Relaxed structures: SrAu5

One point defect at a time was put into SrAu5: Sr vacancy; Au vacancy (8-fold site). The perfect cell has 54 atoms. Its lattice was held, and the atoms relaxed.

SrAu5 (P6/mmm), relaxed in r2SCAN:
{"group": "P6/mmm", "cell": {"a": 5.641, "c": 4.635}, "sites": [["Au", "2c", "1/3", "2/3", 0], ["Au", "3g", 0, 0.5, 0.5], ["Sr", "1a", 0, 0, 0]]}

A neutral Sr vacancy in SrAu5 (P6/mmm), 54-atom cell, relaxed in r2SCAN:
{"group": "R-3m", "cell": {"a": 16.924, "c": 13.906}, "sites": [["Au", "9d", 0, 0.5, 0.5], ["Au", "18g", 0, 0.1682, 0.5], ["Au", "18h", 0.0008, 0.5004, 0.8298], ["Au", "18h", 0.1047, 0.2093, 0.9996], ["Au", "18h", 0.1088, 0.5544, 0.0008], ["Au", "18h", 0.1103, 0.2206, 0.6664], ["Au", "36i", 0, 0.1692, 0.1686], ["Sr", "6c", 0, 0, 0.3244], ["Sr", "18f", 0, 0.3293, 0]]}

A neutral Sr vacancy in SrAu5 (P6/mmm), 54-atom cell, relaxed in PBE:
{"group": "R-3m", "cell": {"a": 17.072, "c": 14.042}, "sites": [["Au", "9d", 0, 0.5, 0.5], ["Au", "18g", 0, 0.168, 0.5], ["Au", "18h", 0.0007, 0.5003, 0.8301], ["Au", "18h", 0.1054, 0.2108, 0.9996], ["Au", "18h", 0.109, 0.5545, 0.0007], ["Au", "18h", 0.1103, 0.2206, 0.6665], ["Au", "36i", 0.0001, 0.1691, 0.1683], ["Sr", "6c", 0, 0, 0.325], ["Sr", "18f", 0, 0.3296, 0]]}

A neutral Au vacancy (8-fold site) in SrAu5 (P6/mmm), 54-atom cell, relaxed in r2SCAN:
{"group": "C2/m", "cell": {"a": 13.469, "b": 16.924, "c": 10.815, "beta": 111.13}, "sites": [["Au", "4e", 0.25, 0.25, 0], ["Au", "4h", 0, 0.3355, 0.5], ["Au", "4i", 0.0546, 0.5, 0.8902], ["Au", "4i", 0.1091, 0, 0.7702], ["Au", "4i", 0.1692, 0.5, 0.1682], ["Au", "4i", 0.2165, 0, 0.5561], ["Au", "8j", 0.0558, 0.1649, 0.8868], ["Au", "8j", 0.0807, 0.0817, 0.3394], ["Au", "8j", 0.0828, 0.2488, 0.3357], ["Au", "8j", 0.0842, 0.416, 0.3311], ["Au", "8j", 0.1121, 0.3327, 0.7766], ["Au", "8j", 0.1649, 0.167, 0.1658], ["Au", "8j", 0.223, 0.3346, 0.5564], ["Au", "8j", 0.2497, 0.4169, 0.9993], ["Sr", "2a", 0, 0, 0], ["Sr", "4g", 0, 0.3319, 0], ["Sr", "4i", 0.1674, 0.5, 0.6659], ["Sr", "8j", 0.1663, 0.1668, 0.6649]]}

A neutral Au vacancy (8-fold site) in SrAu5 (P6/mmm), 54-atom cell, relaxed in PBE:
{"group": "C2/m", "cell": {"a": 13.594, "b": 17.072, "c": 10.911, "beta": 111.07}, "sites": [["Au", "4e", 0.25, 0.25, 0], ["Au", "4h", 0, 0.3352, 0.5], ["Au", "4i", 0.0546, 0.5, 0.8903], ["Au", "4i", 0.1089, 0, 0.7708], ["Au", "4i", 0.1693, 0.5, 0.1684], ["Au", "4i", 0.2168, 0, 0.5557], ["Au", "8j", 0.0558, 0.165, 0.8868], ["Au", "8j", 0.0811, 0.0816, 0.3387], ["Au", "8j", 0.0827, 0.2488, 0.3356], ["Au", "8j", 0.0841, 0.4161, 0.3312], ["Au", "8j", 0.112, 0.3328, 0.7767], ["Au", "8j", 0.165, 0.1672, 0.1658], ["Au", "8j", 0.223, 0.3345, 0.5562], ["Au", "8j", 0.2496, 0.4168, 0.9994], ["Sr", "2a", 0, 0, 0], ["Sr", "4g", 0, 0.3319, 0], ["Sr", "4i", 0.1672, 0.5, 0.6659], ["Sr", "8j", 0.167, 0.1669, 0.6657]]}
